Relaxed structures: TiAg

Films of TiAg with (110) faces were cut to different thicknesses. Each has the bulk's composition, and bare surfaces. Indices refer to the conventional cell of the ordered crystal (P4/nmm). On the cubic axes of the simpler crystal in which Ti and Ag aren't told apart, (110) is of the type {100}. The in-plane lattice was held at the bulk's, and all atoms relaxed.

TiAg (P4/nmm), relaxed in PBEsol (Quantum ESPRESSO):
{"group": "P4/nmm", "origin": 2, "cell": {"a": 2.876, "c": 8.026}, "sites": [["Ag", "2c", 0.25, 0.25, 0.373], ["Ti", "2c", 0.25, 0.25, 0.8831]]}

TiAg (P4/nmm), relaxed in LDA (CP2K):
{"group": "P4/nmm", "origin": 2, "cell": {"a": 2.848, "c": 7.972}, "sites": [["Ag", "2c", 0.25, 0.25, 0.3722], ["Ti", "2c", 0.25, 0.25, 0.8829]]}

The (110) surface of TiAg (P4/nmm), 4.1 Å film, relaxed in PBEsol (Quantum ESPRESSO):
8
Lattice="8.0285 0 0 0 4.0666 0 0 0 15.0314" pbc="T T F"
Ag 5.019 1.017 6.521
Ag 3.01 3.05 6.521
Ti 0.976 1.017 6.609
Ti 7.052 3.05 6.609
Ti 7.052 1.017 8.422
Ti 0.976 3.05 8.422
Ag 3.01 1.017 8.51
Ag 5.019 3.05 8.51

The (110) surface of TiAg (P4/nmm), 4.1 Å film, relaxed in LDA (CP2K):
8
Lattice="7.9725 0 0 0 4.0285 0 0 0 15.0314" pbc="T T F"
Ag 4.99 1.007 6.53
Ag 2.983 3.021 6.53
Ti 0.969 1.007 6.614
Ti 7.003 3.021 6.614
Ti 7.003 1.007 8.418
Ti 0.969 3.021 8.418
Ag 2.983 1.007 8.501
Ag 4.99 3.021 8.501

The (110) surface of TiAg (P4/nmm), 6.1 Å film, relaxed in PBEsol (Quantum ESPRESSO):
12
Lattice="8.0285 0 0 0 4.0666 0 0 0 17.0628" pbc="T T F"
Ag 5.038 1.017 6.484
Ag 2.99 3.05 6.484
Ti 0.996 1.017 6.675
Ti 7.032 3.05 6.675
Ag 3.059 1.017 8.531
Ti 7.048 1.017 8.531
Ti 0.981 3.05 8.531
Ag 4.969 3.05 8.531
Ti 0.996 1.017 10.387
Ti 7.032 3.05 10.387
Ag 5.038 1.017 10.579
Ag 2.99 3.05 10.579

The (110) surface of TiAg (P4/nmm), 6.1 Å film, relaxed in LDA (CP2K):
12
Lattice="7.9725 0 0 0 4.0285 0 0 0 17.0628" pbc="T T F"
Ag 5.007 1.007 6.504
Ag 2.965 3.021 6.504
Ti 0.989 1.007 6.693
Ti 6.983 3.021 6.693
Ag 3.032 1.007 8.531
Ti 6.991 1.007 8.531
Ti 0.981 3.021 8.531
Ag 4.94 3.021 8.531
Ti 0.989 1.007 10.37
Ti 6.983 3.021 10.37
Ag 5.007 1.007 10.559
Ag 2.965 3.021 10.559

The (110) surface of TiAg (P4/nmm), 8.1 Å film, relaxed in PBEsol (Quantum ESPRESSO):
16
Lattice="8.0285 0 0 0 4.0666 0 0 0 19.0942" pbc="T T F"
Ag 5.036 1.017 6.505
Ag 2.992 3.05 6.505
Ti 0.987 1.017 6.606
Ti 7.042 3.05 6.606
Ag 3.007 1.017 8.527
Ti 7.083 1.017 8.511
Ti 0.945 3.05 8.511
Ag 5.021 3.05 8.527
Ti 0.945 1.017 10.583
Ag 5.021 1.017 10.567
Ag 3.007 3.05 10.567
Ti 7.083 3.05 10.583
Ti 7.042 1.017 12.489
Ti 0.987 3.05 12.489
Ag 2.992 1.017 12.589
Ag 5.036 3.05 12.589

The (110) surface of TiAg (P4/nmm), 8.1 Å film, relaxed in LDA (CP2K):
16
Lattice="7.9725 0 0 0 4.0285 0 0 0 19.0942" pbc="T T F"
Ag 5.007 1.007 6.536
Ag 2.966 3.021 6.536
Ti 0.978 1.007 6.632
Ti 6.995 3.021 6.632
Ag 2.981 1.007 8.537
Ti 7.031 1.007 8.523
Ti 0.942 3.021 8.523
Ag 4.992 3.021 8.537
Ti 0.942 1.007 10.571
Ag 4.992 1.007 10.557
Ag 2.981 3.021 10.557
Ti 7.031 3.021 10.571
Ti 6.995 1.007 12.462
Ti 0.978 3.021 12.462
Ag 2.966 1.007 12.558
Ag 5.007 3.021 12.558
